Relaxed structures: MgZn7S5Se3

In MgZn7S5Se3, one S atom in 15 (site 5 of 5) was replaced by P, As or Te. All runs used one cell of 48 atoms, in which the atoms and the lattice relaxed.

P substituting for S (site 5 of 5) in MgZn7S5Se3 (P3m1), 1 in 15, spin-polarized, relaxed in r2SCAN:
{"group": "P31m", "cell": {"a": 6.745, "c": 25.74}, "sites": [["Mg", "1a", 0, 0, 0.0017], ["Mg", "2b", "1/3", "2/3", 0.0057], ["P", "1a", 0, 0, 0.098], ["S", "2b", "1/3", "2/3", 0.1011], ["S", "3c", 0, 0.3323, 0.8384], ["S", "3c", 0, 0.3334, 0.4699], ["S", "3c", 0, 0.3349, 0.2209], ["S", "3c", 0, 0.6665, 0.7186], ["Se", "1a", 0, 0, 0.5935], ["Se", "2b", "1/3", "2/3", 0.5934], ["Se", "3c", 0, 0.6623, 0.9619], ["Se", "3c", 0, 0.6668, 0.3446], ["Zn", "1a", 0, 0, 0.4981], ["Zn", "2b", "1/3", "2/3", 0.4981], ["Zn", "3c", 0, 0.3243, 0.1289], ["Zn", "3c", 0, 0.3331, 0.7478], ["Zn", "3c", 0, 0.3334, 0.3793], ["Zn", "3c", 0, 0.6651, 0.8673], ["Zn", "3c", 0, 0.6666, 0.6285], ["Zn", "3c", 0, 0.6681, 0.2482]]}

P substituting for S (site 5 of 5) in MgZn7S5Se3 (P3m1), 1 in 15, spin-polarized, relaxed in PBEsol:
{"group": "P31m", "cell": {"a": 6.702, "c": 25.625}, "sites": [["Mg", "1a", 0, 0, 0.0023], ["Mg", "2b", "1/3", "2/3", 0.0066], ["P", "1a", 0, 0, 0.0987], ["S", "2b", "1/3", "2/3", 0.1021], ["S", "3c", 0, 0.3322, 0.838], ["S", "3c", 0, 0.3334, 0.47], ["S", "3c", 0, 0.3349, 0.2211], ["S", "3c", 0, 0.6665, 0.7185], ["Se", "1a", 0, 0, 0.5933], ["Se", "2b", "1/3", "2/3", 0.5933], ["Se", "3c", 0, 0.6618, 0.9611], ["Se", "3c", 0, 0.6668, 0.3446], ["Zn", "1a", 0, 0, 0.4981], ["Zn", "2b", "1/3", "2/3", 0.4981], ["Zn", "3c", 0, 0.325, 0.1291], ["Zn", "3c", 0, 0.333, 0.7475], ["Zn", "3c", 0, 0.3334, 0.3796], ["Zn", "3c", 0, 0.6651, 0.8667], ["Zn", "3c", 0, 0.6666, 0.6285], ["Zn", "3c", 0, 0.668, 0.2482]]}

As substituting for S (site 5 of 5) in MgZn7S5Se3 (P3m1), 1 in 15, relaxed in r2SCAN:
{"group": "P31m", "cell": {"a": 6.758, "c": 25.77}, "sites": [["As", "1a", 0, 0, 0.0963], ["Mg", "1a", 0, 0, 0.9971], ["Mg", "2b", "1/3", "2/3", 0.0049], ["S", "2b", "1/3", "2/3", 0.101], ["S", "3c", 0, 0.3317, 0.8378], ["S", "3c", 0, 0.3334, 0.4702], ["S", "3c", 0, 0.3354, 0.2219], ["S", "3c", 0, 0.6664, 0.7183], ["Se", "1a", 0, 0, 0.5935], ["Se", "2b", "1/3", "2/3", 0.5935], ["Se", "3c", 0, 0.6593, 0.9611], ["Se", "3c", 0, 0.667, 0.3454], ["Zn", "1a", 0, 0, 0.4984], ["Zn", "2b", "1/3", "2/3", 0.4984], ["Zn", "3c", 0, 0.3329, 0.7473], ["Zn", "3c", 0, 0.3332, 0.1306], ["Zn", "3c", 0, 0.3335, 0.3798], ["Zn", "3c", 0, 0.6642, 0.8664], ["Zn", "3c", 0, 0.6666, 0.6282], ["Zn", "3c", 0, 0.6683, 0.2496]]}

As substituting for S (site 5 of 5) in MgZn7S5Se3 (P3m1), 1 in 15, relaxed in PBEsol:
{"group": "P31m", "cell": {"a": 6.713, "c": 25.666}, "sites": [["As", "1a", 0, 0, 0.9035], ["Mg", "1a", 0, 0, 0.0029], ["Mg", "2b", "1/3", "2/3", 0.9941], ["S", "2b", "1/3", "2/3", 0.8979], ["S", "3c", 0, 0.3337, 0.2819], ["S", "3c", 0, 0.6647, 0.7778], ["S", "3c", 0, 0.6666, 0.5297], ["S", "3c", 0, 0.6685, 0.1626], ["Se", "1a", 0, 0, 0.4066], ["Se", "2b", "1/3", "2/3", 0.4067], ["Se", "3c", 0, 0.333, 0.6546], ["Se", "3c", 0, 0.3422, 0.0398], ["Zn", "1a", 0, 0, 0.5017], ["Zn", "2b", "1/3", "2/3", 0.5017], ["Zn", "3c", 0, 0.3318, 0.7504], ["Zn", "3c", 0, 0.3334, 0.3718], ["Zn", "3c", 0, 0.3359, 0.1342], ["Zn", "3c", 0, 0.6665, 0.6199], ["Zn", "3c", 0, 0.6667, 0.869], ["Zn", "3c", 0, 0.6672, 0.253]]}

Te substituting for S (site 5 of 5) in MgZn7S5Se3 (P3m1), 1 in 15, relaxed in r2SCAN:
{"group": "P31m", "cell": {"a": 6.793, "c": 25.775}, "sites": [["Mg", "1a", 0, 0, 0.9905], ["Mg", "2b", "1/3", "2/3", 0.0043], ["S", "2b", "1/3", "2/3", 0.1006], ["S", "3c", 0, 0.3309, 0.8372], ["S", "3c", 0, 0.3335, 0.4708], ["S", "3c", 0, 0.3365, 0.2231], ["S", "3c", 0, 0.6663, 0.718], ["Se", "1a", 0, 0, 0.5938], ["Se", "2b", "1/3", "2/3", 0.5938], ["Se", "3c", 0, 0.6555, 0.96], ["Se", "3c", 0, 0.6673, 0.3465], ["Te", "1a", 0, 0, 0.0969], ["Zn", "1a", 0, 0, 0.4986], ["Zn", "2b", "1/3", "2/3", 0.4986], ["Zn", "3c", 0, 0.3327, 0.7463], ["Zn", "3c", 0, 0.3337, 0.3805], ["Zn", "3c", 0, 0.3578, 0.1328], ["Zn", "3c", 0, 0.6628, 0.865], ["Zn", "3c", 0, 0.6666, 0.6277], ["Zn", "3c", 0, 0.668, 0.2511]]}

Te substituting for S (site 5 of 5) in MgZn7S5Se3 (P3m1), 1 in 15, relaxed in PBEsol:
{"group": "P31m", "cell": {"a": 6.749, "c": 25.659}, "sites": [["Mg", "1a", 0, 0, 0.99], ["Mg", "2b", "1/3", "2/3", 0.005], ["S", "2b", "1/3", "2/3", 0.1015], ["S", "3c", 0, 0.3338, 0.7179], ["S", "3c", 0, 0.6639, 0.2235], ["S", "3c", 0, 0.6666, 0.4709], ["S", "3c", 0, 0.6692, 0.8368], ["Se", "1a", 0, 0, 0.5936], ["Se", "2b", "1/3", "2/3", 0.5936], ["Se", "3c", 0, 0.3327, 0.3466], ["Se", "3c", 0, 0.3463, 0.9593], ["Te", "1a", 0, 0, 0.0968], ["Zn", "1a", 0, 0, 0.4985], ["Zn", "2b", "1/3", "2/3", 0.4986], ["Zn", "3c", 0, 0.3322, 0.2513], ["Zn", "3c", 0, 0.3334, 0.6277], ["Zn", "3c", 0, 0.3372, 0.8644], ["Zn", "3c", 0, 0.6427, 0.1333], ["Zn", "3c", 0, 0.6663, 0.3807], ["Zn", "3c", 0, 0.6674, 0.746]]}
